Relaxed structures: RbCdIrCl6

Films of RbCdIrCl6 with (11-20) faces were cut to different thicknesses. Each has the bulk's composition, and bare surfaces. The in-plane lattice was held at the bulk's, and all atoms relaxed.

RbCdIrCl6 (P312), relaxed in r2SCAN+rVV10:
{"group": "P312", "cell": {"a": 6.486, "c": 7.154}, "sites": [["Cd", "1d", "1/3", "2/3", 0.5], ["Cl", "6l", 0.3782, 0.0326, 0.6914], ["Ir", "1f", "2/3", "1/3", 0.5], ["Rb", "1a", 0, 0, 0]]}

The (11-20) surface of RbCdIrCl6 (P312), 6.5 Å film, relaxed in HSE06:
18
Lattice="7.3039 0 0 0 11.3797 0 0 0 18.9552" pbc="T T F"
Cl 5.832 3.211 6.37
Cl 5.122 7.73 7.542
Cl 5.778 10.931 7.54
Cd 4.574 1.901 7.917
Ir 3.954 9.615 8.095
Cl 2.671 0.213 8.156
Rb 7.016 5.308 8.452
Cl 2.055 8.308 8.596
Cl 2.868 3.991 8.672
Cl 4.435 9.681 10.283
Cl 5.249 2.618 10.359
Rb 0.288 10.998 10.503
Cl 4.633 5.903 10.8
Ir 3.35 3.925 10.86
Cd 2.73 7.591 11.038
Cl 2.182 2.041 11.413
Cl 1.526 5.241 11.415
Cl 1.471 8.901 12.585

The (11-20) surface of RbCdIrCl6 (P312), 6.5 Å film, relaxed in PBEsol:
18
Lattice="7.1787 0 0 0 11.2717 0 0 0 18.9552" pbc="T T F"
Cl 5.836 3.158 6.38
Cl 4.972 7.627 7.52
Cl 5.712 10.799 7.585
Cd 4.562 1.888 7.933
Ir 3.874 9.522 8.129
Cl 2.647 0.24 8.207
Rb 6.889 5.251 8.471
Cl 2.895 3.986 8.632
Cl 1.962 8.251 8.6
Cl 4.284 9.622 10.324
Cl 5.217 2.615 10.355
Rb 0.29 10.887 10.484
Cl 4.532 5.876 10.748
Ir 3.304 3.886 10.826
Cd 2.617 7.524 11.022
Cl 2.207 1.991 11.435
Cl 1.467 5.163 11.371
Cl 1.343 8.794 12.575

The (11-20) surface of RbCdIrCl6 (P312), 6.5 Å film, relaxed in r2SCAN:
18
Lattice="7.2867 0 0 0 11.314 0 0 0 18.9552" pbc="T T F"
Cl 5.887 3.179 6.378
Cl 5.755 10.848 7.542
Cl 5.068 7.646 7.61
Cd 4.571 1.897 7.91
Cl 2.634 0.241 8.114
Ir 3.909 9.557 8.114
Rb 7.013 5.251 8.519
Cl 2.939 4.033 8.639
Cl 1.985 8.261 8.612
Cl 5.301 2.604 10.344
Cl 4.347 9.69 10.316
Rb 0.274 10.908 10.436
Ir 3.378 3.9 10.841
Cl 4.652 5.898 10.841
Cd 2.716 7.554 11.045
Cl 2.219 1.989 11.345
Cl 1.532 5.191 11.413
Cl 1.4 8.836 12.577

The (11-20) surface of RbCdIrCl6 (P312), 6.5 Å film, relaxed in r2SCAN+rVV10:
18
Lattice="7.1538 0 0 0 11.2324 0 0 0 18.9552" pbc="T T F"
Cl 5.879 3.121 6.384
Cl 4.889 7.55 7.639
Cl 5.653 10.729 7.555
Cd 4.526 1.877 7.914
Cl 2.545 0.278 8.097
Ir 3.776 9.487 8.126
Rb 6.915 5.232 8.509
Cl 2.957 4.047 8.627
Cl 1.833 8.225 8.634
Cl 5.321 2.609 10.321
Cl 4.196 9.663 10.329
Rb 0.239 10.848 10.446
Ir 3.378 3.871 10.829
Cl 4.609 5.894 10.858
Cd 2.628 7.493 11.041
Cl 2.265 1.934 11.316
Cl 1.501 5.113 11.401
Cl 1.275 8.737 12.571

The (11-20) surface of RbCdIrCl6 (P312), 9.8 Å film, relaxed in HSE06:
27
Lattice="7.3039 0 0 0 11.3797 0 0 0 22.2091" pbc="T T F"
Cl 5.368 3.349 6.343
Cl 5.075 11.03 6.849
Cl 4.644 7.758 6.893
Rb 7.121 5.671 7.673
Cd 4.168 1.94 7.878
Ir 3.673 9.564 7.938
Cl 2.457 0.068 8.639
Cl 2.566 3.775 9.014
Cl 2.133 8.126 9.004
Cl 4.995 9.373 9.727
Cl 5.142 2.195 10.294
Cl 5.125 5.495 10.381
Ir 3.652 3.816 11.105
Cd 3.652 7.496 11.105
Rb 0 11.314 11.105
Cl 2.179 5.495 11.828
Cl 2.162 2.195 11.915
Cl 2.309 9.373 12.482
Cl 4.738 3.775 13.195
Cl 5.171 8.126 13.205
Cl 4.847 0.068 13.57
Cd 3.136 1.94 14.331
Ir 3.631 9.564 14.271
Rb 0.183 5.671 14.536
Cl 2.66 7.758 15.316
Cl 2.229 11.03 15.361
Cl 1.936 3.349 15.866

The (11-20) surface of RbCdIrCl6 (P312), 9.8 Å film, relaxed in PBEsol:
27
Lattice="7.1787 0 0 0 11.2717 0 0 0 22.2091" pbc="T T F"
Cl 5.33 3.342 6.381
Cl 4.525 7.666 6.945
Cl 4.981 10.93 6.872
Rb 7.004 5.647 7.726
Cd 4.127 1.936 7.9
Ir 3.591 9.491 7.986
Cl 2.411 0.098 8.683
Cl 2.524 3.732 9.02
Cl 2.055 8.081 9.056
Cl 4.925 9.25 9.744
Cl 5.074 2.145 10.311
Cl 5.058 5.421 10.389
Ir 3.589 3.758 11.105
Cd 3.589 7.402 11.105
Rb 0 11.168 11.105
Cl 2.121 5.421 11.82
Cl 2.105 2.145 11.898
Cl 2.254 9.25 12.465
Cl 4.655 3.732 13.189
Cl 5.124 8.081 13.153
Cl 4.768 0.098 13.526
Ir 3.587 9.491 14.223
Cd 3.051 1.936 14.309
Rb 0.175 5.647 14.483
Cl 2.654 7.666 15.264
Cl 2.198 10.93 15.337
Cl 1.849 3.342 15.828

The (11-20) surface of RbCdIrCl6 (P312), 9.8 Å film, relaxed in r2SCAN:
27
Lattice="7.2867 0 0 0 11.314 0 0 0 22.2091" pbc="T T F"
Cl 5.386 3.357 6.386
Cl 4.601 7.671 6.946
Cl 5.06 10.959 6.862
Rb 7.161 5.659 7.716
Cd 4.164 1.932 7.893
Ir 3.642 9.508 7.968
Cl 2.431 0.093 8.662
Cl 2.551 3.761 9.008
Cl 2.076 8.088 9.044
Cl 4.969 9.332 9.76
Cl 5.144 2.157 10.306
Cl 5.127 5.463 10.368
Ir 3.643 3.786 11.105
Cd 3.643 7.441 11.105
Rb 0 11.209 11.105
Cl 2.16 5.463 11.841
Cl 2.143 2.157 11.903
Cl 2.317 9.332 12.449
Cl 4.736 3.761 13.201
Cl 5.211 8.088 13.165
Cl 4.856 0.093 13.548
Ir 3.645 9.508 14.242
Cd 3.123 1.932 14.316
Rb 0.126 5.659 14.493
Cl 2.685 7.671 15.263
Cl 2.226 10.959 15.347
Cl 1.9 3.357 15.823

The (11-20) surface of RbCdIrCl6 (P312), 9.8 Å film, relaxed in r2SCAN+rVV10:
27
Lattice="7.1538 0 0 0 11.2324 0 0 0 22.2091" pbc="T T F"
Cl 5.291 3.36 6.397
Cl 4.949 10.855 6.88
Cl 4.428 7.567 7.012
Rb 7.069 5.644 7.726
Cd 4.091 1.921 7.902
Ir 3.507 9.441 7.999
Cl 2.329 0.128 8.676
Cl 2.472 3.738 9.019
Cl 1.93 8.064 9.111
Cl 4.863 9.266 9.765
Cl 5.075 2.126 10.305
Cl 5.063 5.419 10.36
Ir 3.577 3.752 11.105
Cd 3.577 7.372 11.105
Rb 0 11.074 11.105
Cl 2.091 5.419 11.849
Cl 2.079 2.126 11.905
Cl 2.291 9.266 12.444
Cl 5.223 8.064 13.098
Cl 4.682 3.738 13.19
Cl 4.825 0.128 13.533
Ir 3.647 9.441 14.21
Cd 3.063 1.921 14.307
Rb 0.085 5.644 14.483
Cl 2.726 7.567 15.197
Cl 2.205 10.855 15.33
Cl 1.863 3.36 15.812

The (11-20) surface of RbCdIrCl6 (P312), 13.0 Å film, relaxed in HSE06:
36
Lattice="7.3039 0 0 0 11.3797 0 0 0 25.463" pbc="T T F"
Cl 5.175 3.452 6.323
Cl 4.904 7.804 6.871
Cl 5.281 11.077 6.954
Rb 7.172 5.59 7.691
Cd 4.148 1.946 7.875
Ir 3.833 9.553 7.903
Cl 2.517 0.018 8.539
Cl 2.242 8.071 8.829
Cl 2.411 3.633 9.137
Cl 5.037 9.362 9.778
Cl 4.962 5.532 10.231
Cl 5.157 2.223 10.262
Rb 0.157 0.023 10.902
Ir 3.652 3.804 11.127
Cd 3.51 7.528 11.091
Cl 2.161 5.444 11.914
Cl 2.352 2.143 12.152
Cl 2.372 9.522 12.368
Cl 4.931 3.832 13.095
Cl 4.951 7.833 13.311
Cl 5.142 11.134 13.549
Ir 3.652 9.494 14.336
Cd 3.794 1.839 14.372
Rb 7.147 5.713 14.561
Cl 2.147 7.913 15.201
Cl 2.342 11.222 15.232
Cl 2.267 3.673 15.685
Cl 4.893 9.323 16.326
Cl 5.062 2.381 16.634
Cl 4.787 5.707 16.924
Ir 3.471 3.863 17.56
Cd 3.156 7.636 17.588
Rb 0.132 11.28 17.772
Cl 2.022 5.387 18.509
Cl 2.4 2.115 18.592
Cl 2.129 9.142 19.14

The (11-20) surface of RbCdIrCl6 (P312), 13.0 Å film, relaxed in PBEsol:
36
Lattice="7.1787 0 0 0 11.2717 0 0 0 25.463" pbc="T T F"
Cl 5.085 3.467 6.38
Cl 4.809 7.717 6.962
Cl 5.2 10.985 7.022
Rb 7.044 5.541 7.784
Cd 4.073 1.95 7.911
Ir 3.751 9.481 7.969
Cl 2.447 0.041 8.569
Cl 2.15 8.023 8.876
Cl 2.308 3.561 9.176
Cl 4.936 9.258 9.837
Cl 4.825 5.471 10.21
Cl 5.06 2.186 10.291
Rb 0.147 0.009 10.892
Ir 3.558 3.753 11.143
Cd 3.4 7.446 11.11
Cl 2.07 5.373 11.932
Cl 2.298 2.091 12.184
Cl 2.327 9.455 12.382
Cl 4.851 3.82 13.081
Cl 4.881 7.727 13.279
Cl 5.109 11.009 13.531
Ir 3.621 9.389 14.32
Cd 3.779 1.81 14.353
Rb 7.031 5.645 14.571
Cl 2.118 7.822 15.172
Cl 2.353 11.107 15.253
Cl 2.243 3.622 15.626
Cl 4.871 9.197 16.287
Cl 5.028 2.388 16.587
Cl 4.732 5.677 16.894
Ir 3.428 3.845 17.494
Cd 3.106 7.586 17.552
Rb 0.134 11.177 17.679
Cl 1.978 5.349 18.441
Cl 2.37 2.081 18.501
Cl 2.094 9.102 19.083

The (11-20) surface of RbCdIrCl6 (P312), 13.0 Å film, relaxed in r2SCAN:
36
Lattice="7.2867 0 0 0 11.314 0 0 0 25.463" pbc="T T F"
Cl 5.173 3.477 6.377
Cl 4.88 7.725 6.935
Cl 5.291 11.013 7.006
Rb 7.197 5.572 7.764
Cd 4.134 1.947 7.898
Ir 3.815 9.498 7.948
Cl 2.495 0.037 8.564
Cl 2.186 8.031 8.862
Cl 2.357 3.592 9.15
Cl 5.007 9.315 9.838
Cl 4.917 5.505 10.202
Cl 5.142 2.193 10.285
Rb 0.148 0.006 10.877
Ir 3.619 3.776 11.136
Cd 3.471 7.479 11.109
Cl 2.111 5.41 11.936
Cl 2.332 2.099 12.171
Cl 2.362 9.496 12.367
Cl 4.924 3.839 13.096
Cl 4.955 7.756 13.292
Cl 5.176 11.067 13.527
Ir 3.667 9.433 14.327
Cd 3.815 1.822 14.354
Rb 7.138 5.663 14.586
Cl 2.145 7.85 15.178
Cl 2.37 11.162 15.261
Cl 2.28 3.658 15.625
Cl 4.93 9.249 16.313
Cl 5.101 2.374 16.601
Cl 4.792 5.694 16.9
Ir 3.471 3.841 17.515
Cd 3.153 7.604 17.565
Rb 0.09 11.229 17.699
Cl 2.407 2.068 18.528
Cl 1.996 5.356 18.457
Cl 2.114 9.134 19.086

The (11-20) surface of RbCdIrCl6 (P312), 13.0 Å film, relaxed in r2SCAN+rVV10:
36
Lattice="7.1538 0 0 0 11.2324 0 0 0 25.463" pbc="T T F"
Cl 5.075 3.496 6.415
Cl 4.759 7.634 6.996
Cl 5.242 10.921 7.076
Rb 7.109 5.554 7.81
Cd 4.073 1.945 7.927
Ir 3.726 9.43 7.995
Cl 2.426 0.062 8.591
Cl 2.065 8.003 8.908
Cl 2.25 3.54 9.176
Cl 4.922 9.225 9.876
Cl 4.804 5.464 10.189
Cl 5.055 2.171 10.315
Rb 0.133 11.216 10.867
Ir 3.522 3.745 11.149
Cd 3.372 7.415 11.13
Cl 2 5.366 11.944
Cl 2.25 2.067 12.197
Cl 2.313 9.453 12.372
Cl 4.841 3.837 13.091
Cl 4.904 7.683 13.266
Cl 5.153 10.982 13.519
Cd 3.782 1.799 14.334
Ir 3.632 9.361 14.314
Rb 7.021 5.6 14.597
Cl 2.099 7.788 15.148
Cl 2.35 11.08 15.274
Cl 2.232 3.608 15.587
Cl 4.904 9.156 16.287
Cl 5.089 2.387 16.555
Cl 4.728 5.678 16.872
Ir 3.428 3.814 17.468
Cd 3.081 7.561 17.536
Rb 0.045 11.17 17.653
Cl 1.912 5.305 18.387
Cl 2.395 2.018 18.467
Cl 2.079 9.112 19.048
